Crystal record: InAg3O2 (Pmma)

InAg3O2 was built from InCu3O2 (Pmma; itself made from Cu2O by substitution) by replacing Cu by Ag.

How was it computed?
We optimised the atoms and lattice with plane-wave PBE, keeping the symmetry. For comparison we relaxed it with the machine-learned potential MACE-MPA-0.

Computing times, on virtual CPUs of a shared Intel Xeon (Granite Rapids) server
Method | k-points | One run
PBE | 4×5×6 | 1.7 min on 1 CPU
MACE-MPA-0 | n/a | under 1 s on 1 CPU
One run is the wall time to compute the 12-atom cell from scratch, at fixed geometry with those k-points, plus any analysis of its bands, orbitals and charges, which differs between methods.

A machine-learned potential finds that this structure, once disturbed, distorts and gains at least 154 meV per atom. The density of states is a broadened average over interpolated bands, and can be 20% or more from the value at the Fermi level itself. A review of the runs doubts the density of states, as the average over energy may be far from the value at the Fermi level itself, and can even change the other way.

Where are the atoms?
The crystal is orthorhombic, Pmma (No. 51), with a = 7.785 Å, b = 6.314 Å, c = 4.881 Å. Its sites are O 2e (1/4, 0, 0.169), 2f (1/4, 1/2, 0.727); Ag 4k (1/4, 0.253, 0.448), 2a (0, 0, 0); In 2b (0, 1/2, 0).

What does the calculation predict?
Formation energy (eV/atom): PBE gives −0.179, MACE-MPA-0 gives −0.280
Volume per atom (Å³): PBE gives 20.00, MACE-MPA-0 gives 19.26
Bulk modulus (GPa): PBE gives 46
Density of states within 0.4 eV of E_F (states/eV per atom): PBE gives 0.17
Shear modulus (GPa): PBE gives 4
Highest phonon at Γ (cm⁻¹): PBE gives 507, MACE-MPA-0 gives 456

It has no band gap in PBE. r2SCAN in a DFT program has no result, as it relaxes the crystal to another structure.

What is known of its stability?
At 0 K, PBE finds it unstable, with imaginary vibration at the zone centre (down to 34i cm⁻¹).